Relaxed structures: SiSn

Hydrostatic pressure was applied to SiSn. The atoms and the lattice relaxed at each pressure.

SiSn (P63mc), relaxed in PBEsol (VASP):
{"group": "P6_3mc", "cell": {"a": 4.225, "c": 6.962}, "sites": [["Si", "2b", "1/3", "2/3", 0.4371], ["Sn", "2b", "1/3", "2/3", 0.0629]]}

SiSn (P63mc), relaxed in LAK (VASP):
{"group": "P6_3mc", "cell": {"a": 4.3, "c": 7.096}, "sites": [["Si", "2b", "1/3", "2/3", 0.4371], ["Sn", "2b", "1/3", "2/3", 0.0629]]}

SiSn (P63mc), relaxed in LDA (CP2K):
{"group": "P6_3mc", "cell": {"a": 4.168, "c": 6.876}, "sites": [["Si", "2b", "1/3", "2/3", 0.437], ["Sn", "2b", "1/3", "2/3", 0.063]]}

SiSn (P63mc), at 1 GPa, relaxed in PBEsol (VASP):
{"group": "P6_3mc", "cell": {"a": 4.203, "c": 6.927}, "sites": [["Si", "2b", "1/3", "2/3", 0.4371], ["Sn", "2b", "1/3", "2/3", 0.0629]]}

SiSn (P63mc), at 1 GPa, relaxed in LAK (VASP):
{"group": "P6_3mc", "cell": {"a": 4.278, "c": 7.059}, "sites": [["Si", "2b", "1/3", "2/3", 0.4371], ["Sn", "2b", "1/3", "2/3", 0.0629]]}

SiSn (P63mc), at 1 GPa, relaxed in LDA (CP2K):
{"group": "P6_3mc", "cell": {"a": 4.147, "c": 6.843}, "sites": [["Si", "2b", "1/3", "2/3", 0.437], ["Sn", "2b", "1/3", "2/3", 0.063]]}

SiSn (P63mc), at 2 GPa, relaxed in PBEsol (VASP):
{"group": "P6_3mc", "cell": {"a": 4.182, "c": 6.895}, "sites": [["Si", "2b", "1/3", "2/3", 0.437], ["Sn", "2b", "1/3", "2/3", 0.063]]}

SiSn (P63mc), at 2 GPa, relaxed in LAK (VASP):
{"group": "P6_3mc", "cell": {"a": 4.256, "c": 7.023}, "sites": [["Si", "2b", "1/3", "2/3", 0.437], ["Sn", "2b", "1/3", "2/3", 0.063]]}

SiSn (P63mc), at 2 GPa, relaxed in LDA (CP2K):
{"group": "P6_3mc", "cell": {"a": 4.128, "c": 6.814}, "sites": [["Si", "2b", "1/3", "2/3", 0.437], ["Sn", "2b", "1/3", "2/3", 0.063]]}

SiSn (P63mc), at 4 GPa, relaxed in PBEsol (VASP):
{"group": "P6_3mc", "cell": {"a": 4.144, "c": 6.836}, "sites": [["Si", "2b", "1/3", "2/3", 0.4369], ["Sn", "2b", "1/3", "2/3", 0.0631]]}

SiSn (P63mc), at 4 GPa, relaxed in LAK (VASP):
{"group": "P6_3mc", "cell": {"a": 4.216, "c": 6.958}, "sites": [["Si", "2b", "1/3", "2/3", 0.4368], ["Sn", "2b", "1/3", "2/3", 0.0632]]}

SiSn (P63mc), at 4 GPa, relaxed in LDA (CP2K):
{"group": "P6_3mc", "cell": {"a": 4.093, "c": 6.759}, "sites": [["Si", "2b", "1/3", "2/3", 0.4369], ["Sn", "2b", "1/3", "2/3", 0.0631]]}
